Relaxed structures: MoN

The amount of Na in MoN was varied, by putting it in place of one Mo atom (site 1 of 2) in cells of 72, 32 and 8 atoms. In each cell the atoms and the lattice relaxed.

MoN (P63/mmc), relaxed in rVV10 (Quantum ESPRESSO):
{"group": "P6_3/mmc", "cell": {"a": 2.882, "c": 11.512}, "sites": [["Mo", "2a", 0, 0, 0], ["Mo", "2b", 0, 0, 0.25], ["N", "4f", "1/3", "2/3", 0.1296]]}

Na substituting for Mo (site 1 of 2) in MoN (P63/mmc), 2.78% Na, relaxed in r2SCAN (our DFT code):
{"group": "P-3m1", "cell": {"a": 8.551, "c": 11.375}, "sites": [["Mo", "1b", 0, 0, 0.5], ["Mo", "2c", 0, 0, 0.2468], ["Mo", "2d", "1/3", "2/3", 0.2503], ["Mo", "2d", "1/3", "2/3", 0.4992], ["Mo", "2d", "1/3", "2/3", 0.7491], ["Mo", "2d", "1/3", "2/3", 0.9996], ["Mo", "6g", 0, 0.3427, 0], ["Mo", "6h", 0, 0.3332, 0.5], ["Mo", "12j", 0.0005, 0.3333, 0.2502], ["N", "6i", 0.1109, 0.5554, 0.3703], ["N", "6i", 0.1111, 0.2222, 0.3699], ["N", "6i", 0.113, 0.5565, 0.1313], ["N", "6i", 0.1141, 0.2282, 0.1323], ["N", "6i", 0.2221, 0.4443, 0.6299], ["N", "6i", 0.2226, 0.4452, 0.8699], ["Na", "1a", 0, 0, 0]]}

Na substituting for Mo (site 1 of 2) in MoN (P63/mmc), 2.78% Na, relaxed in PBEsol (our DFT code):
{"group": "P-3m1", "cell": {"a": 8.507, "c": 11.288}, "sites": [["Mo", "1b", 0, 0, 0.5], ["Mo", "2c", 0, 0, 0.247], ["Mo", "2d", "1/3", "2/3", 0.2501], ["Mo", "2d", "1/3", "2/3", 0.4991], ["Mo", "2d", "1/3", "2/3", 0.7493], ["Mo", "2d", "1/3", "2/3", 0.9994], ["Mo", "6g", 0, 0.3413, 0], ["Mo", "6h", 0, 0.3334, 0.5], ["Mo", "12j", 0.0005, 0.3334, 0.2503], ["N", "6i", 0.1108, 0.5554, 0.3711], ["N", "6i", 0.1111, 0.2223, 0.3709], ["N", "6i", 0.113, 0.5565, 0.1303], ["N", "6i", 0.1142, 0.2283, 0.1317], ["N", "6i", 0.2223, 0.4445, 0.629], ["N", "6i", 0.2225, 0.445, 0.871], ["Na", "1a", 0, 0, 0]]}

Na substituting for Mo (site 1 of 2) in MoN (P63/mmc), 2.78% Na, relaxed in HSE06 (our DFT code):
{"group": "P-3m1", "cell": {"a": 8.487, "c": 11.299}, "sites": [["Mo", "1b", 0, 0, 0.5], ["Mo", "2c", 0, 0, 0.2471], ["Mo", "2d", "1/3", "2/3", 0.2504], ["Mo", "2d", "1/3", "2/3", 0.4992], ["Mo", "2d", "1/3", "2/3", 0.7491], ["Mo", "2d", "1/3", "2/3", 0.9999], ["Mo", "6g", 0, 0.3425, 0], ["Mo", "6h", 0, 0.3331, 0.5], ["Mo", "12j", 0.0005, 0.3334, 0.2503], ["N", "6i", 0.111, 0.5555, 0.3698], ["N", "6i", 0.1111, 0.2223, 0.3694], ["N", "6i", 0.113, 0.5565, 0.1317], ["N", "6i", 0.1141, 0.2282, 0.133], ["N", "6i", 0.2221, 0.4442, 0.6304], ["N", "6i", 0.2227, 0.4453, 0.8688], ["Na", "1a", 0, 0, 0]]}

Na substituting for Mo (site 1 of 2) in MoN (P63/mmc), 6.25% Na, relaxed in r2SCAN (our DFT code):
{"group": "P-3m1", "cell": {"a": 5.709, "c": 11.344}, "sites": [["Mo", "1b", 0, 0, 0.5], ["Mo", "2c", 0, 0, 0.2471], ["Mo", "3e", 0, 0.5, 0], ["Mo", "3f", 0, 0.5, 0.5], ["Mo", "6i", 0.0044, 0.5022, 0.2495], ["N", "2d", "1/3", "2/3", 0.6312], ["N", "2d", "1/3", "2/3", 0.872], ["N", "6i", 0.1667, 0.3333, 0.3699], ["N", "6i", 0.1696, 0.3393, 0.1324], ["Na", "1a", 0, 0, 0]]}

Na substituting for Mo (site 1 of 2) in MoN (P63/mmc), 6.25% Na, relaxed in PBEsol (our DFT code):
{"group": "P-3m1", "cell": {"a": 5.679, "c": 11.261}, "sites": [["Mo", "1b", 0, 0, 0.5], ["Mo", "2c", 0, 0, 0.2472], ["Mo", "3e", 0, 0.5, 0], ["Mo", "3f", 0, 0.5, 0.5], ["Mo", "6i", 0.0041, 0.5021, 0.2498], ["N", "2d", "1/3", "2/3", 0.63], ["N", "2d", "1/3", "2/3", 0.8725], ["N", "6i", 0.1666, 0.3332, 0.3709], ["N", "6i", 0.17, 0.34, 0.1319], ["Na", "1a", 0, 0, 0]]}

Na substituting for Mo (site 1 of 2) in MoN (P63/mmc), 6.25% Na, relaxed in HSE06 (our DFT code):
{"group": "P-3m1", "cell": {"a": 5.666, "c": 11.271}, "sites": [["Mo", "1b", 0, 0, 0.5], ["Mo", "2c", 0, 0, 0.2474], ["Mo", "3e", 0, 0.5, 0], ["Mo", "3f", 0, 0.5, 0.5], ["Mo", "6i", 0.0045, 0.5022, 0.2495], ["N", "2d", "1/3", "2/3", 0.632], ["N", "2d", "1/3", "2/3", 0.8716], ["N", "6i", 0.1667, 0.3334, 0.3692], ["N", "6i", 0.1696, 0.3393, 0.1331], ["Na", "1a", 0, 0, 0]]}

Na substituting for Mo (site 1 of 2) in MoN (P63/mmc), 25% Na, relaxed in r2SCAN (our DFT code):
8
Lattice="2.8722 0 0 -1.4361 2.4874 0 0 0 11.6651" pbc="T T T"
Na 0 0 0
N 0 1.658 1.777
Mo 0 0 3.007
N 0 1.658 4.385
Mo 0 0 5.833
N 1.436 0.829 7.28
Mo 0 0 8.658
N 1.436 0.829 9.888

Na substituting for Mo (site 1 of 2) in MoN (P63/mmc), 25% Na, relaxed in PBEsol (our DFT code):
8
Lattice="2.8558 0 0 -1.4279 2.4732 0 0 0 11.6369" pbc="T T T"
Na 0 0 0
N 0 1.649 1.781
Mo 0 0 3.009
N 0 1.649 4.384
Mo 0 0 5.818
N 1.428 0.824 7.253
Mo 0 0 8.628
N 1.428 0.824 9.856

Na substituting for Mo (site 1 of 2) in MoN (P63/mmc), 25% Na, relaxed in rVV10 (Quantum ESPRESSO):
8
Lattice="2.9054 0 0 -1.4527 2.5162 0 0 0 11.7828" pbc="T T T"
Na 0 0 0
N 0 1.677 1.785
Mo 0 0 3.03
N 0 1.677 4.429
Mo 0 0 5.891
N 1.453 0.839 7.354
Mo 0 0 8.752
N 1.453 0.839 9.998

Na substituting for Mo (site 1 of 2) in MoN (P63/mmc), 25% Na, relaxed in HSE06 (our DFT code):
8
Lattice="2.853 0 0 -1.4265 2.4708 0 0 0 11.6191" pbc="T T T"
Na 0 0 0
N 0 1.647 1.79
Mo 0 0 3.011
N 0 1.647 4.372
Mo 0 0 5.81
N 1.426 0.824 7.247
Mo 0 0 8.608
N 1.426 0.824 9.83
